Relaxed structures: CdZnSe2

A uniaxial stress strained CdZnSe2 along [001]. Positive strain is tensile. The atoms and the rest of the lattice relaxed, so that the only stress is the imposed one.

CdZnSe2 (P-4m2), relaxed in PBE+D3(BJ) (GPAW):
{"group": "P-4m2", "cell": {"a": 4.133, "c": 5.935}, "sites": [["Cd", "1a", 0, 0, 0], ["Se", "2g", 0, 0.5, 0.2731], ["Zn", "1c", 0.5, 0.5, 0.5]]}

CdZnSe2 (P-4m2), relaxed in PBE+D3 (CP2K):
{"group": "P-4m2", "cell": {"a": 4.156, "c": 5.97}, "sites": [["Cd", "1a", 0, 0, 0], ["Se", "2g", 0, 0.5, 0.2735], ["Zn", "1c", 0.5, 0.5, 0.5]]}

CdZnSe2 (P-4m2), -1% uniaxial strain along [001], relaxed in PBEsol (Quantum ESPRESSO) (doubtful):
{"group": "P-4m2", "cell": {"a": 4.14, "c": 5.856}, "sites": [["Cd", "1a", 0, 0, 0], ["Se", "2g", 0, 0.5, 0.2738], ["Zn", "1c", 0.5, 0.5, 0.5]]}

CdZnSe2 (P-4m2), -1% uniaxial strain along [001], relaxed in PBE+D3(BJ) (GPAW):
{"group": "P-4m2", "cell": {"a": 4.15, "c": 5.876}, "sites": [["Cd", "1a", 0, 0, 0], ["Se", "2g", 0, 0.5, 0.2733], ["Zn", "1c", 0.5, 0.5, 0.5]]}

CdZnSe2 (P-4m2), -1% uniaxial strain along [001], relaxed in PBE+D3 (CP2K):
{"group": "P-4m2", "cell": {"a": 4.173, "c": 5.91}, "sites": [["Cd", "1a", 0, 0, 0], ["Se", "2g", 0, 0.5, 0.2737], ["Zn", "1c", 0.5, 0.5, 0.5]]}

CdZnSe2 (P-4m2), -2% uniaxial strain along [001], relaxed in PBEsol (Quantum ESPRESSO) (doubtful):
{"group": "P-4m2", "cell": {"a": 4.156, "c": 5.797}, "sites": [["Cd", "1a", 0, 0, 0], ["Se", "2g", 0, 0.5, 0.274], ["Zn", "1c", 0.5, 0.5, 0.5]]}

CdZnSe2 (P-4m2), -2% uniaxial strain along [001], relaxed in PBE+D3(BJ) (GPAW):
{"group": "P-4m2", "cell": {"a": 4.168, "c": 5.816}, "sites": [["Cd", "1a", 0, 0, 0], ["Se", "2g", 0, 0.5, 0.2735], ["Zn", "1c", 0.5, 0.5, 0.5]]}

CdZnSe2 (P-4m2), -2% uniaxial strain along [001], relaxed in PBE+D3 (CP2K):
{"group": "P-4m2", "cell": {"a": 4.19, "c": 5.85}, "sites": [["Cd", "1a", 0, 0, 0], ["Se", "2g", 0, 0.5, 0.2739], ["Zn", "1c", 0.5, 0.5, 0.5]]}

CdZnSe2 (P-4m2), -3% uniaxial strain along [001], relaxed in PBEsol (Quantum ESPRESSO) (doubtful):
{"group": "P-4m2", "cell": {"a": 4.17, "c": 5.738}, "sites": [["Cd", "1a", 0, 0, 0], ["Se", "2g", 0, 0.5, 0.2742], ["Zn", "1c", 0.5, 0.5, 0.5]]}

CdZnSe2 (P-4m2), -3% uniaxial strain along [001], relaxed in PBE+D3(BJ) (GPAW):
{"group": "P-4m2", "cell": {"a": 4.185, "c": 5.757}, "sites": [["Cd", "1a", 0, 0, 0], ["Se", "2g", 0, 0.5, 0.2737], ["Zn", "1c", 0.5, 0.5, 0.5]]}

CdZnSe2 (P-4m2), -3% uniaxial strain along [001], relaxed in PBE+D3 (CP2K):
{"group": "P-4m2", "cell": {"a": 4.208, "c": 5.79}, "sites": [["Cd", "1a", 0, 0, 0], ["Se", "2g", 0, 0.5, 0.274], ["Zn", "1c", 0.5, 0.5, 0.5]]}

CdZnSe2 (P-4m2), -3% uniaxial strain along [001], other dimensions held, relaxed in PBEsol (Quantum ESPRESSO) (doubtful):
{"group": "P-4m2", "cell": {"a": 4.124, "c": 5.738}, "sites": [["Cd", "1a", 0, 0, 0], ["Se", "2g", 0, 0.5, 0.2743], ["Zn", "1c", 0.5, 0.5, 0.5]]}

CdZnSe2 (P-4m2), -3% uniaxial strain along [001], other dimensions held, relaxed in PBE+D3(BJ) (GPAW):
{"group": "P-4m2", "cell": {"a": 4.133, "c": 5.757}, "sites": [["Cd", "1a", 0, 0, 0], ["Se", "2g", 0, 0.5, 0.2738], ["Zn", "1c", 0.5, 0.5, 0.5]]}

CdZnSe2 (P-4m2), -3% uniaxial strain along [001], other dimensions held, relaxed in PBE+D3 (CP2K):
{"group": "P-4m2", "cell": {"a": 4.156, "c": 5.79}, "sites": [["Cd", "1a", 0, 0, 0], ["Se", "2g", 0, 0.5, 0.2741], ["Zn", "1c", 0.5, 0.5, 0.5]]}
